Relaxed structures: CdZnSc4O8

Shear strain was applied to CdZnSc4O8 between [110] and [001]. The strain is the decrease of the right angle between them, in hundredths of a radian. Only the atoms relaxed in the strained cells.

CdZnSc4O8 (F-43m), relaxed in r2SCAN (VASP):
{"group": "F-43m", "cell": {"a": 8.896}, "sites": [["Cd", "4c", 0.25, 0.25, 0.25], ["O", "16e", 0.1094, 0.1094, 0.1094], ["O", "16e", 0.1337, 0.1337, 0.6337], ["Sc", "16e", 0.1249, 0.1249, 0.8751], ["Zn", "4b", 0, 0, 0.5]]}

CdZnSc4O8 (F-43m), +1.5% shear strain between [110] and [001], relaxed in r2SCAN (VASP):
{"group": "Cm", "cell": {"a": 10.818, "b": 6.29, "c": 6.29, "beta": 124.69}, "sites": [["Cd", "2a", 0.25, 0.5, 0.2537], ["O", "2a", 0.3662, 0, 0.6332], ["O", "2a", 0.3663, 0, 0.0983], ["O", "2a", 0.3902, 0.5, 0.1093], ["O", "2a", 0.391, 0.5, 0.6727], ["O", "4b", 0.1093, 0.2187, 0.1089], ["O", "4b", 0.1337, 0.2325, 0.6331], ["Sc", "2a", 0.1247, 0, 0.3741], ["Sc", "2a", 0.125, 0, 0.8751], ["Sc", "4b", 0.3751, 0.2503, 0.8753], ["Zn", "2a", 0.0003, 0.5, 0.4991]]}

CdZnSc4O8 (F-43m), +1.5% shear strain between [110] and [001], relaxed in PBEsol (VASP):
{"group": "Cm", "cell": {"a": 10.764, "b": 6.259, "c": 6.259, "beta": 124.69}, "sites": [["Cd", "2a", 0.25, 0.5, 0.2536], ["O", "2a", 0.3661, 0, 0.6334], ["O", "2a", 0.3662, 0, 0.098], ["O", "2a", 0.3903, 0.5, 0.1093], ["O", "2a", 0.391, 0.5, 0.6727], ["O", "4b", 0.1093, 0.2187, 0.1089], ["O", "4b", 0.1339, 0.2323, 0.6333], ["Sc", "2a", 0.1248, 0, 0.3743], ["Sc", "2a", 0.1251, 0, 0.8749], ["Sc", "4b", 0.3751, 0.2502, 0.8752], ["Zn", "2a", 0, 0.5, 0.499]]}

CdZnSc4O8 (F-43m), +3% shear strain between [110] and [001], relaxed in r2SCAN (VASP):
{"group": "Cm", "cell": {"a": 10.741, "b": 6.29, "c": 6.291, "beta": 124.11}, "sites": [["Cd", "2a", 0.2499, 0.5, 0.2572], ["O", "2a", 0.3661, 0, 0.6326], ["O", "2a", 0.3663, 0, 0.0978], ["O", "2a", 0.3897, 0.5, 0.1092], ["O", "2a", 0.3914, 0.5, 0.6734], ["O", "4b", 0.1094, 0.2188, 0.1084], ["O", "4b", 0.1337, 0.2325, 0.6325], ["Sc", "2a", 0.1244, 0, 0.3736], ["Sc", "2a", 0.1252, 0, 0.875], ["Sc", "4b", 0.3751, 0.2503, 0.8754], ["Zn", "2a", 0.0005, 0.5, 0.4986]]}

CdZnSc4O8 (F-43m), +3% shear strain between [110] and [001], relaxed in PBEsol (VASP):
{"group": "Cm", "cell": {"a": 10.687, "b": 6.259, "c": 6.259, "beta": 124.11}, "sites": [["Cd", "2a", 0.2499, 0.5, 0.2571], ["O", "2a", 0.366, 0, 0.6329], ["O", "2a", 0.3662, 0, 0.0975], ["O", "2a", 0.3898, 0.5, 0.1092], ["O", "2a", 0.3914, 0.5, 0.6734], ["O", "4b", 0.1094, 0.2187, 0.1085], ["O", "4b", 0.1338, 0.2323, 0.6327], ["Sc", "2a", 0.1245, 0, 0.3739], ["Sc", "2a", 0.1253, 0, 0.8749], ["Sc", "4b", 0.3751, 0.2502, 0.8753], ["Zn", "2a", 0.0002, 0.5, 0.498]]}

CdZnSc4O8 (F-43m), +4.5% shear strain between [110] and [001], relaxed in r2SCAN (VASP):
{"group": "Cm", "cell": {"a": 10.664, "b": 6.29, "c": 6.292, "beta": 123.54}, "sites": [["Cd", "2a", 0.2497, 0.5, 0.2607], ["O", "2a", 0.3661, 0, 0.6322], ["O", "2a", 0.3663, 0, 0.0971], ["O", "2a", 0.3893, 0.5, 0.1093], ["O", "2a", 0.3918, 0.5, 0.6741], ["O", "4b", 0.1094, 0.2188, 0.108], ["O", "4b", 0.1337, 0.2326, 0.6319], ["Sc", "2a", 0.1243, 0, 0.3732], ["Sc", "2a", 0.1254, 0, 0.8749], ["Sc", "4b", 0.3752, 0.2503, 0.8756], ["Zn", "2a", 0.0006, 0.5, 0.4974]]}

CdZnSc4O8 (F-43m), +4.5% shear strain between [110] and [001], relaxed in PBEsol (VASP):
{"group": "Cm", "cell": {"a": 10.611, "b": 6.259, "c": 6.26, "beta": 123.54}, "sites": [["Cd", "2a", 0.2497, 0.5, 0.2606], ["O", "2a", 0.3659, 0, 0.6325], ["O", "2a", 0.3663, 0, 0.097], ["O", "2a", 0.3894, 0.5, 0.1092], ["O", "2a", 0.3918, 0.5, 0.6741], ["O", "4b", 0.1094, 0.2187, 0.108], ["O", "4b", 0.1338, 0.2323, 0.6321], ["Sc", "2a", 0.1244, 0, 0.3735], ["Sc", "2a", 0.1254, 0, 0.8748], ["Sc", "4b", 0.3751, 0.2502, 0.8755], ["Zn", "2a", 0.0004, 0.5, 0.4971]]}
